Relaxed structures: NaPt3O4

In NaPt3O4, one O atom in 16 was replaced by C, N or P. All runs used one cell of 32 atoms, in which the atoms and the lattice relaxed.

NaPt3O4 (Pm-3n), relaxed in r2SCAN:
{"group": "Pm-3n", "cell": {"a": 5.7}, "sites": [["Na", "2a", 0, 0, 0], ["O", "8e", 0.25, 0.25, 0.25], ["Pt", "6c", 0, 0.5, 0.25]]}

NaPt3O4 (Pm-3n), relaxed in PBEsol:
{"group": "Pm-3n", "cell": {"a": 5.677}, "sites": [["Na", "2a", 0, 0, 0], ["O", "8e", 0.25, 0.25, 0.25], ["Pt", "6c", 0, 0.5, 0.25]]}

NaPt3O4 (Pm-3n), relaxed in r2SCAN+D3(BJ)-ATM:
{"group": "Pm-3n", "cell": {"a": 5.688}, "sites": [["Na", "2a", 0, 0, 0], ["O", "8e", 0.25, 0.25, 0.25], ["Pt", "6c", 0, 0.5, 0.25]]}

C substituting for O in NaPt3O4 (Pm-3n), 1 in 16, relaxed in r2SCAN:
{"group": "R32", "cell": {"a": 8.06, "c": 19.839}, "sites": [["C", "3b", 0, 0, 0.5], ["Na", "6c", 0, 0, 0.1252], ["Na", "6c", 0, 0, 0.3681], ["O", "3a", 0, 0, 0], ["O", "6c", 0, 0, 0.2481], ["O", "9d", 0, 0.5005, 0], ["O", "9e", 0, 0.5018, 0.5], ["O", "18f", 0.0018, 0.5013, 0.7499], ["Pt", "9d", 0, 0.2508, 0], ["Pt", "9e", 0, 0.237, 0.5], ["Pt", "18f", 0.001, 0.75, 0.2493]]}

C substituting for O in NaPt3O4 (Pm-3n), 1 in 16, relaxed in PBEsol:
{"group": "R32", "cell": {"a": 8.03, "c": 19.764}, "sites": [["C", "3a", 0, 0, 0], ["Na", "6c", 0, 0, 0.1313], ["Na", "6c", 0, 0, 0.3747], ["O", "3b", 0, 0, 0.5], ["O", "6c", 0, 0, 0.2516], ["O", "9d", 0, 0.502, 0], ["O", "9e", 0, 0.5004, 0.5], ["O", "18f", 0.003, 0.502, 0.25], ["Pt", "9d", 0, 0.2375, 0], ["Pt", "9e", 0, 0.2508, 0.5], ["Pt", "18f", 0.0012, 0.7501, 0.7493]]}

C substituting for O in NaPt3O4 (Pm-3n), 1 in 16, relaxed in r2SCAN+D3(BJ)-ATM:
{"group": "R32", "cell": {"a": 8.044, "c": 19.798}, "sites": [["C", "3b", 0, 0, 0.5], ["Na", "6c", 0, 0, 0.1252], ["Na", "6c", 0, 0, 0.3682], ["O", "3a", 0, 0, 0], ["O", "6c", 0, 0, 0.2481], ["O", "9d", 0, 0.5005, 0], ["O", "9e", 0, 0.5017, 0.5], ["O", "18f", 0.0019, 0.5013, 0.7499], ["Pt", "9d", 0, 0.2508, 0], ["Pt", "9e", 0, 0.2372, 0.5], ["Pt", "18f", 0.0009, 0.75, 0.2493]]}

N substituting for O in NaPt3O4 (Pm-3n), 1 in 16, relaxed in r2SCAN:
{"group": "R32", "cell": {"a": 8.052, "c": 19.784}, "sites": [["N", "3a", 0, 0, 0], ["Na", "6c", 0, 0, 0.1283], ["Na", "6c", 0, 0, 0.3747], ["O", "3b", 0, 0, 0.5], ["O", "6c", 0, 0, 0.2507], ["O", "9d", 0, 0.4982, 0], ["O", "9e", 0, 0.5009, 0.5], ["O", "18f", 0.0013, 0.501, 0.2501], ["Pt", "9d", 0, 0.2412, 0], ["Pt", "9e", 0, 0.2507, 0.5], ["Pt", "18f", 0.001, 0.7505, 0.2502]]}

N substituting for O in NaPt3O4 (Pm-3n), 1 in 16, relaxed in PBEsol:
{"group": "R32", "cell": {"a": 8.02, "c": 19.716}, "sites": [["N", "3a", 0, 0, 0], ["Na", "6c", 0, 0, 0.128], ["Na", "6c", 0, 0, 0.3747], ["O", "3b", 0, 0, 0.5], ["O", "6c", 0, 0, 0.2506], ["O", "9d", 0, 0.4981, 0], ["O", "9e", 0, 0.501, 0.5], ["O", "18f", 0.002, 0.5013, 0.2501], ["Pt", "9d", 0, 0.2413, 0], ["Pt", "9e", 0, 0.2508, 0.5], ["Pt", "18f", 0.001, 0.7506, 0.2502]]}

N substituting for O in NaPt3O4 (Pm-3n), 1 in 16, relaxed in r2SCAN+D3(BJ)-ATM:
{"group": "R32", "cell": {"a": 8.035, "c": 19.743}, "sites": [["N", "3a", 0, 0, 0], ["Na", "6c", 0, 0, 0.1282], ["Na", "6c", 0, 0, 0.3747], ["O", "3b", 0, 0, 0.5], ["O", "6c", 0, 0, 0.2507], ["O", "9d", 0, 0.4982, 0], ["O", "9e", 0, 0.5009, 0.5], ["O", "18f", 0.0014, 0.501, 0.2501], ["Pt", "9d", 0, 0.2414, 0], ["Pt", "9e", 0, 0.2507, 0.5], ["Pt", "18f", 0.001, 0.7505, 0.2502]]}

P substituting for O in NaPt3O4 (Pm-3n), 1 in 16, relaxed in r2SCAN:
{"group": "R32", "cell": {"a": 8.152, "c": 20.019}, "sites": [["Na", "6c", 0, 0, 0.1379], ["Na", "6c", 0, 0, 0.3752], ["O", "3b", 0, 0, 0.5], ["O", "6c", 0, 0, 0.253], ["O", "9d", 0, 0.5125, 0], ["O", "9e", 0, 0.4983, 0.5], ["O", "18f", 0.0107, 0.5045, 0.25], ["P", "3a", 0, 0, 0], ["Pt", "9d", 0, 0.259, 0], ["Pt", "9e", 0, 0.2484, 0.5], ["Pt", "18f", 0.0037, 0.7504, 0.7498]]}

P substituting for O in NaPt3O4 (Pm-3n), 1 in 16, relaxed in PBEsol:
{"group": "R32", "cell": {"a": 8.121, "c": 19.94}, "sites": [["Na", "6c", 0, 0, 0.1373], ["Na", "6c", 0, 0, 0.3752], ["O", "3b", 0, 0, 0.5], ["O", "6c", 0, 0, 0.253], ["O", "9d", 0, 0.5136, 0], ["O", "9e", 0, 0.498, 0.5], ["O", "18f", 0.0105, 0.5045, 0.2498], ["P", "3a", 0, 0, 0], ["Pt", "9d", 0, 0.2603, 0], ["Pt", "9e", 0, 0.2484, 0.5], ["Pt", "18f", 0.0046, 0.7509, 0.7498]]}

P substituting for O in NaPt3O4 (Pm-3n), 1 in 16, relaxed in r2SCAN+D3(BJ)-ATM:
{"group": "R32", "cell": {"a": 8.134, "c": 19.975}, "sites": [["Na", "6c", 0, 0, 0.1248], ["Na", "6c", 0, 0, 0.3623], ["O", "3a", 0, 0, 0], ["O", "6c", 0, 0, 0.247], ["O", "9d", 0, 0.4983, 0], ["O", "9e", 0, 0.5126, 0.5], ["O", "18f", 0.0108, 0.5045, 0.7501], ["P", "3b", 0, 0, 0.5], ["Pt", "9d", 0, 0.2484, 0], ["Pt", "9e", 0, 0.2592, 0.5], ["Pt", "18f", 0.0037, 0.7504, 0.2498]]}
